Relaxed structures: AlCl3

Biaxial strain was applied to AlCl3 in the (001) plane. Positive strain is tensile. The atoms and the rest of the lattice relaxed, so that the only stress is the imposed one.

AlCl3 (C2/m), -2% biaxial strain in the (001) plane, relaxed in PBE+D3(BJ) (Quantum ESPRESSO):
{"group": "C2/m", "cell": {"a": 5.813, "b": 10.061, "c": 6.178, "beta": 107.9}, "sites": [["Al", "4g", 0, 0.1666, 0], ["Cl", "4i", 0.2227, 0, 0.2293], ["Cl", "8j", 0.2498, 0.3246, 0.2277]]}

AlCl3 (C2/m), -1% biaxial strain in the (001) plane, relaxed in PBE+D3(BJ) (Quantum ESPRESSO):
{"group": "C2/m", "cell": {"a": 5.872, "b": 10.164, "c": 6.164, "beta": 108.1}, "sites": [["Al", "4g", 0, 0.1666, 0], ["Cl", "4i", 0.2199, 0, 0.2293], ["Cl", "8j", 0.2491, 0.1767, 0.7726]]}

AlCl3 (C2/m), +1% biaxial strain in the (001) plane, relaxed in PBE+D3(BJ) (Quantum ESPRESSO):
{"group": "C2/m", "cell": {"a": 5.991, "b": 10.369, "c": 6.145, "beta": 108.47}, "sites": [["Al", "4g", 0, 0.1665, 0], ["Cl", "4i", 0.2139, 0, 0.2292], ["Cl", "8j", 0.247, 0.1794, 0.7731]]}

AlCl3 (C2/m), +2% biaxial strain in the (001) plane, relaxed in PBE+D3(BJ) (Quantum ESPRESSO):
{"group": "C2/m", "cell": {"a": 6.05, "b": 10.472, "c": 6.135, "beta": 108.66}, "sites": [["Al", "4g", 0, 0.1665, 0], ["Cl", "4i", 0.2109, 0, 0.2292], ["Cl", "8j", 0.2458, 0.1807, 0.7733]]}

AlCl3 (C2/m), +2% biaxial strain in the (001) plane, other dimensions held, relaxed in PBE+D3(BJ) (Quantum ESPRESSO):
{"group": "C2/m", "cell": {"a": 6.05, "b": 10.472, "c": 6.167, "beta": 108.63}, "sites": [["Al", "4g", 0, 0.1665, 0], ["Cl", "4i", 0.2108, 0, 0.2281], ["Cl", "8j", 0.2458, 0.1808, 0.7743]]}
